Relaxed structures: BaSr3Pd

In BaSr3Pd, every Sr atom was replaced by Ca, Sn or La. Each began in the structure of BaSr3Pd, and the atoms and the lattice relaxed within its symmetry.

BaSr3Pd (I4mm), relaxed in SCAN+rVV10 (VASP):
{"group": "I4mm", "cell": {"a": 6.113, "c": 12.563}, "sites": [["Ba", "2a", 0, 0, 0.004], ["Pd", "2a", 0, 0, 0.2466], ["Sr", "2a", 0, 0, 0.4838], ["Sr", "4b", 0, 0.5, 0.2443]]}

BaSr3Pd (I4mm), relaxed in r2SCAN+D3(BJ)-ATM (our DFT code):
{"group": "I4mm", "cell": {"a": 6.113, "c": 12.54}, "sites": [["Ba", "2a", 0, 0, 0.0025], ["Pd", "2a", 0, 0, 0.2469], ["Sr", "2a", 0, 0, 0.4854], ["Sr", "4b", 0, 0.5, 0.244]]}

BaSr3Pd (I4mm), relaxed in optB88-vdW (SIESTA):
{"group": "I4mm", "cell": {"a": 6.019, "c": 11.736}, "sites": [["Ba", "2a", 0, 0, 0.989], ["Pd", "2a", 0, 0, 0.2488], ["Sr", "2a", 0, 0, 0.499], ["Sr", "4b", 0, 0.5, 0.243]]}

BaCa3Pd (I4mm), relaxed in HSE06 (our DFT code):
{"group": "I4mm", "cell": {"a": 5.852, "c": 11.943}, "sites": [["Ba", "2a", 0, 0, 0.9946], ["Ca", "2a", 0, 0, 0.4907], ["Ca", "4b", 0, 0.5, 0.2417], ["Pd", "2a", 0, 0, 0.2541]]}

BaSn3Pd (I4mm), relaxed in SCAN+rVV10 (VASP):
{"group": "I4mm", "cell": {"a": 4.895, "c": 11.124}, "sites": [["Ba", "2a", 0, 0, 0.9571], ["Pd", "2a", 0, 0, 0.3068], ["Sn", "2a", 0, 0, 0.5434], ["Sn", "4b", 0, 0.5, 0.2078]]}

BaSn3Pd (I4mm), relaxed in r2SCAN+D3(BJ)-ATM (our DFT code):
{"group": "I4mm", "cell": {"a": 4.902, "c": 11.2}, "sites": [["Ba", "2a", 0, 0, 0.9568], ["Pd", "2a", 0, 0, 0.3075], ["Sn", "2a", 0, 0, 0.5442], ["Sn", "4b", 0, 0.5, 0.2072]]}

BaSn3Pd (I4mm), relaxed in HSE06 (our DFT code):
{"group": "I4mm", "cell": {"a": 4.905, "c": 11.271}, "sites": [["Ba", "2a", 0, 0, 0.9569], ["Pd", "2a", 0, 0, 0.3078], ["Sn", "2a", 0, 0, 0.5441], ["Sn", "4b", 0, 0.5, 0.2071]]}

BaSn3Pd (I4mm), relaxed in optB88-vdW (SIESTA):
{"group": "I4mm", "cell": {"a": 4.988, "c": 11.38}, "sites": [["Ba", "2a", 0, 0, 0.9561], ["Pd", "2a", 0, 0, 0.308], ["Sn", "2a", 0, 0, 0.5438], ["Sn", "4b", 0, 0.5, 0.2075]]}

BaLa3Pd (I4mm), relaxed in PBEsol (our DFT code):
{"group": "I4mm", "cell": {"a": 5.757, "c": 11.182}, "sites": [["Ba", "2a", 0, 0, 0.9741], ["La", "2a", 0, 0, 0.5146], ["La", "4b", 0, 0.5, 0.2366], ["Pd", "2a", 0, 0, 0.261]]}

BaLa3Pd (I4mm), relaxed in r2SCAN+D3(BJ)-ATM (our DFT code):
{"group": "I4mm", "cell": {"a": 5.92, "c": 10.938}, "sites": [["Ba", "2a", 0, 0, 0.9686], ["La", "2a", 0, 0, 0.5176], ["La", "4b", 0, 0.5, 0.24], ["Pd", "2a", 0, 0, 0.2567]]}

BaLa3Pd (I4mm), relaxed in HSE06 (our DFT code):
{"group": "I4mm", "cell": {"a": 5.947, "c": 11.398}, "sites": [["Ba", "2a", 0, 0, 0.9755], ["La", "2a", 0, 0, 0.5073], ["La", "4b", 0, 0.5, 0.2423], ["Pd", "2a", 0, 0, 0.2556]]}

BaLa3Pd (I4mm), held on the lattice of BaSr3Pd, relaxed in r2SCAN (our DFT code):
{"group": "I4mm", "cell": {"a": 6.147, "c": 12.685}, "sites": [["Ba", "2a", 0, 0, 0.9946], ["La", "2a", 0, 0, 0.4862], ["La", "4b", 0, 0.5, 0.2392], ["Pd", "2a", 0, 0, 0.2638]]}

BaLa3Pd (I4mm), held on the lattice of BaSr3Pd, relaxed in PBEsol (our DFT code):
{"group": "I4mm", "cell": {"a": 6.045, "c": 12.26}, "sites": [["Ba", "2a", 0, 0, 0.9911], ["La", "2a", 0, 0, 0.492], ["La", "4b", 0, 0.5, 0.2388], ["Pd", "2a", 0, 0, 0.2621]]}

BaLa3Pd (I4mm), held on the lattice of BaSr3Pd, relaxed in r2SCAN+D3(BJ)-ATM (our DFT code):
{"group": "I4mm", "cell": {"a": 6.113, "c": 12.541}, "sites": [["Ba", "2a", 0, 0, 0.992], ["La", "2a", 0, 0, 0.4893], ["La", "4b", 0, 0.5, 0.239], ["Pd", "2a", 0, 0, 0.2636]]}

BaLa3Pd (I4mm), held on the lattice of BaSr3Pd, relaxed in HSE06 (our DFT code):
{"group": "I4mm", "cell": {"a": 6.184, "c": 12.713}, "sites": [["Ba", "2a", 0, 0, 0.9944], ["La", "2a", 0, 0, 0.486], ["La", "4b", 0, 0.5, 0.2397], ["Pd", "2a", 0, 0, 0.2631]]}
